Pd3Co3Sn2 (R-3m)

Pd3Co3Sn2 was built from Ni3Cu3Sn2 (R-3m; itself made from Ni3Sn by substitution) by replacing Ni by Pd, then replacing Cu by Co.

Method
We optimised the atoms and lattice with plane-wave PBE in VASP, keeping the symmetry. For comparison we relaxed it with the machine-learned potential PET-OMat-S.

Computing times, on virtual CPUs of a shared server
Method | k-points | One run
PBE (VASP) | 11×11×11 | 3.2 min on 8 CPUs
PET-OMat-S | n/a | under 1 s on 1 CPU
One run is the wall time to compute the 8-atom cell from scratch, at fixed geometry with those k-points, plus any analysis of its bands, orbitals and charges, which differs between methods.

A machine-learned potential finds that this structure, once disturbed, distorts and gains at least 48 meV per atom. The density of states is a broadened average over interpolated bands, and can be 20% or more from the value at the Fermi level itself. The spins were started parallel, and another order may lie lower.

Structure
The crystal is trigonal (R-3m). Its primitive cell in POSCAR format:
Pd3Co3Sn2
1.0
-4.3735 0 0
2.1868 -3.7876 0
2.1868 1.2625 7.2909
Pd Co Sn
3 3 2
Direct
0 0 0
0.2393 0.6196 0.8589
0.7607 0.3804 0.1411
0 0.5 0.5
0.2595 0.1298 0.3893
0.7405 0.8702 0.6107
0.4941 0.247 0.7411
0.5059 0.753 0.2589

Stability
At 0 K, PET-OMat-S finds almost no stiffness against one strain.

Properties
Property | PBE | PET-OMat-S
Formation energy (eV/atom) | −0.096 | −0.108
Spin moment per atom (μB) | 0.55 | n/a
Volume per atom (Å³) | 15.10 | 15.04
Density of states at E_F (states/eV per atom) | 0.99 | n/a

It has no band gap in PBE, and the states at the Fermi level are mainly Co d.